Computed properties of CdPb3Sn2S6 (Pm)

This crystal was built from Pb2SnS3 (P21/m; itself made from PbS by substitution) by replacing 25% of the Pb by Cd in an ordered pattern.

How was it computed?
We optimised the atoms and lattice with plane-wave PBE in Quantum ESPRESSO, keeping the symmetry. For comparison we relaxed it with the machine-learned potential PET-MAD-S 1.6.

Computing times, on virtual CPUs of a shared server
Method | k-points | One run
PBE (Quantum ESPRESSO) | 3×6×2 | 4.5 min on 2 CPUs
r2SCAN0 (VASP) | 2×3×1 | not given
PET-MAD-S 1.6 | n/a | under 1 s on 1 CPU
One run is the wall time to compute the 12-atom cell from scratch, at fixed geometry with those k-points, plus any analysis of its bands, orbitals and charges, which differs between methods.

Spin-orbit coupling is left out of the properties listed below, though the crystal holds Pb. The formation energy's elemental references include the S8 molecule.

What does the calculation predict?
Property | PBE | PET-MAD-S 1.6
Band gap (eV) | 0.21 | n/a
Formation energy (eV/atom) | −0.490 | −0.602
Volume per atom (Å³) | 25.57 | 25.16
Bulk modulus (GPa) | n/a | 43

The PBE gap is so narrow that the bands may be crossed or inverted.

What is known of its stability?
At 0 K, PET-MAD-S 1.6 finds it unstable, with imaginary vibration in a supercell of 24 atoms (down to 50i cm⁻¹). Its PBE energy of mixing from Pb2SnS3 and Cd2SnS3 in the P21/m structure is +13 meV/atom.

Where are the atoms?
data_CdPb3Sn2S6
_symmetry_space_group_name_H-M 'Pm'
_symmetry_Int_Tables_number 6
_cell_length_a 7.199
_cell_length_b 4.164
_cell_length_c 10.233
_cell_angle_alpha 90
_cell_angle_beta 90.21
_cell_angle_gamma 90
loop_
_atom_site_label
_atom_site_fract_x
_atom_site_fract_y
_atom_site_fract_z
S1 0.4063 0.5 0.3256
S2 0.9188 0 0.3264
S3 0.0904 0.5 0.6746
S4 0.2405 0 0.0193
S5 0.5728 0 0.6769
S6 0.7636 0.5 0.0188
Sn1 0.5843 0 0.1617
Sn2 0.4117 0.5 0.8244
Cd1 0.0915 0.5 0.1534
Pb1 0.753 0.5 0.4877
Pb2 0.9189 0 0.8416
Pb3 0.2484 0 0.4896